Relaxed structures: ThWB4

In ThWB4, one W atom in 4 was replaced by Mn, Mo or Ta. All runs used one cell of 24 atoms, in which the atoms and the lattice relaxed.

ThWB4 (Cmmm), relaxed in r2SCAN:
{"group": "Cmmm", "cell": {"a": 7.513, "b": 9.654, "c": 3.762}, "sites": [["B", "4h", 0.1291, 0.5, 0.5], ["B", "4j", 0, 0.0899, 0.5], ["B", "8q", 0.2203, 0.1562, 0.5], ["Th", "4i", 0, 0.3021, 0], ["W", "4g", 0.171, 0, 0]]}

ThWB4 (Cmmm), relaxed in PBEsol:
{"group": "Cmmm", "cell": {"a": 7.479, "b": 9.603, "c": 3.721}, "sites": [["B", "4h", 0.1278, 0.5, 0.5], ["B", "4j", 0, 0.0902, 0.5], ["B", "8q", 0.2212, 0.1564, 0.5], ["Th", "4i", 0, 0.3022, 0], ["W", "4g", 0.1718, 0, 0]]}

Mn substituting for W in ThWB4 (Cmmm), 1 in 4, spin-polarized, relaxed in r2SCAN:
{"group": "Imm2", "cell": {"a": 7.495, "b": 9.648, "c": 7.502}, "sites": [["B", "4c", 0.2496, 0.5, 0.8711], ["B", "4c", 0.2499, 0, 0.6294], ["B", "8e", 0.2467, 0.3443, 0.2791], ["B", "8e", 0.2493, 0.0897, 0.0006], ["B", "8e", 0.2496, 0.3442, 0.7209], ["Mn", "2a", 0, 0, 0.8224], ["Th", "4d", 0, 0.1974, 0.4989], ["Th", "4d", 0, 0.2991, 0.0016], ["W", "2a", 0, 0, 0.1694], ["W", "2b", 0, 0.5, 0.3319], ["W", "2b", 0, 0.5, 0.6723]]}

Mn substituting for W in ThWB4 (Cmmm), 1 in 4, spin-polarized, relaxed in PBEsol:
{"group": "Imm2", "cell": {"a": 7.378, "b": 9.568, "c": 7.438}, "sites": [["B", "4c", 0.245, 0, 0.6316], ["B", "4c", 0.2481, 0, 0.3727], ["B", "8e", 0.2467, 0.0897, 0.9982], ["B", "8e", 0.2488, 0.1548, 0.7787], ["B", "8e", 0.2498, 0.3434, 0.7207], ["Mn", "2a", 0, 0, 0.8253], ["Th", "4d", 0, 0.1971, 0.501], ["Th", "4d", 0, 0.3008, 0.0006], ["W", "2a", 0, 0, 0.1692], ["W", "2b", 0, 0.5, 0.3298], ["W", "2b", 0, 0.5, 0.6738]]}

Mo substituting for W in ThWB4 (Cmmm), 1 in 4, relaxed in r2SCAN:
{"group": "Imm2", "cell": {"a": 7.535, "b": 9.646, "c": 7.509}, "sites": [["B", "4c", 0.2493, 0.5, 0.1293], ["B", "4c", 0.2499, 0, 0.3709], ["B", "8e", 0.2488, 0.3439, 0.2795], ["B", "8e", 0.2498, 0.4101, 0.4999], ["B", "8e", 0.2499, 0.3438, 0.7203], ["Mo", "2a", 0, 0, 0.8285], ["Th", "4d", 0, 0.1974, 0.5003], ["Th", "4d", 0, 0.3015, 0.9999], ["W", "2a", 0, 0, 0.171], ["W", "2b", 0, 0.5, 0.3297], ["W", "2b", 0, 0.5, 0.6711]]}

Mo substituting for W in ThWB4 (Cmmm), 1 in 4, relaxed in PBEsol:
{"group": "Imm2", "cell": {"a": 7.448, "b": 9.595, "c": 7.475}, "sites": [["B", "4c", 0.2495, 0.5, 0.1282], ["B", "4c", 0.2499, 0, 0.3721], ["B", "8e", 0.2491, 0.3437, 0.2787], ["B", "8e", 0.2499, 0.3436, 0.7212], ["B", "8e", 0.25, 0.4098, 0.4998], ["Mo", "2a", 0, 0, 0.8279], ["Th", "4d", 0, 0.1974, 0.5003], ["Th", "4d", 0, 0.3017, 0.9999], ["W", "2a", 0, 0, 0.1715], ["W", "2b", 0, 0.5, 0.3289], ["W", "2b", 0, 0.5, 0.6719]]}

Ta substituting for W in ThWB4 (Cmmm), 1 in 4, relaxed in r2SCAN:
{"group": "Imm2", "cell": {"a": 7.55, "b": 9.675, "c": 7.532}, "sites": [["B", "4c", 0.2477, 0.5, 0.1267], ["B", "4c", 0.2481, 0.5, 0.87], ["B", "8e", 0.2489, 0.4101, 0.5015], ["B", "8e", 0.2493, 0.3427, 0.2795], ["B", "8e", 0.2495, 0.1555, 0.2211], ["Ta", "2a", 0, 0, 0.8303], ["Th", "4d", 0, 0.1985, 0.4991], ["Th", "4d", 0, 0.3021, 0.0003], ["W", "2a", 0, 0, 0.1709], ["W", "2b", 0, 0.5, 0.3287], ["W", "2b", 0, 0.5, 0.6694]]}

Ta substituting for W in ThWB4 (Cmmm), 1 in 4, relaxed in PBEsol:
{"group": "Imm2", "cell": {"a": 7.474, "b": 9.62, "c": 7.495}, "sites": [["B", "4c", 0.2475, 0.5, 0.1259], ["B", "4c", 0.2483, 0.5, 0.8711], ["B", "8e", 0.2488, 0.4098, 0.5014], ["B", "8e", 0.2489, 0.3427, 0.2786], ["B", "8e", 0.2496, 0.1557, 0.2219], ["Ta", "2a", 0, 0, 0.8293], ["Th", "4d", 0, 0.1982, 0.4992], ["Th", "4d", 0, 0.3021, 0.0003], ["W", "2a", 0, 0, 0.1716], ["W", "2b", 0, 0.5, 0.3283], ["W", "2b", 0, 0.5, 0.6702]]}
